Relaxed structures: PtNiGe2

A uniaxial stress strained PtNiGe2 along [010]. Positive strain is tensile. Indices refer to the conventional cell of the ordered crystal (Pmc21). The atoms and the rest of the lattice relaxed, so that the only stress is the imposed one.

PtNiGe2 (Pmc21), -2.4% uniaxial strain along [010], relaxed in PBEsol (GPAW):
{"group": "Pmc2_1", "cell": {"a": 3.595, "b": 5.83, "c": 5.547}, "sites": [["Ge", "2a", 0, 0.3201, 0.1812], ["Ge", "2b", 0.5, 0.1376, 0.8137], ["Ni", "2a", 0, 0.0558, 0.5069], ["Pt", "2b", 0.5, 0.4304, 0.4982]]}

PtNiGe2 (Pmc21), -1.2% uniaxial strain along [010], relaxed in PBEsol (GPAW):
{"group": "Pmc2_1", "cell": {"a": 3.576, "b": 5.902, "c": 5.529}, "sites": [["Ge", "2a", 0, 0.3183, 0.1817], ["Ge", "2b", 0.5, 0.139, 0.8126], ["Ni", "2a", 0, 0.0549, 0.5066], ["Pt", "2b", 0.5, 0.4313, 0.4991]]}

PtNiGe2 (Pmc21), +1.2% uniaxial strain along [010], relaxed in PBEsol (GPAW):
{"group": "Pmc2_1", "cell": {"a": 3.543, "b": 6.045, "c": 5.494}, "sites": [["Ge", "2a", 0, 0.3153, 0.1829], ["Ge", "2b", 0.5, 0.1415, 0.81], ["Ni", "2a", 0, 0.0528, 0.506], ["Pt", "2b", 0.5, 0.433, 0.501]]}

PtNiGe2 (Pmc21), +2.4% uniaxial strain along [010], relaxed in PBEsol (GPAW):
{"group": "Pmc2_1", "cell": {"a": 3.527, "b": 6.117, "c": 5.477}, "sites": [["Ge", "2a", 0, 0.314, 0.1837], ["Ge", "2b", 0.5, 0.1427, 0.8087], ["Ni", "2a", 0, 0.0516, 0.5056], ["Pt", "2b", 0.5, 0.4339, 0.502]]}

PtNiGe2 (Pmc21), +2.4% uniaxial strain along [010], other dimensions held, relaxed in PBEsol (GPAW):
{"group": "Pmc2_1", "cell": {"a": 3.56, "b": 6.117, "c": 5.51}, "sites": [["Ge", "2a", 0, 0.3154, 0.1848], ["Ge", "2b", 0.5, 0.1421, 0.808], ["Ni", "2a", 0, 0.0508, 0.5048], ["Pt", "2b", 0.5, 0.4341, 0.5024]]}
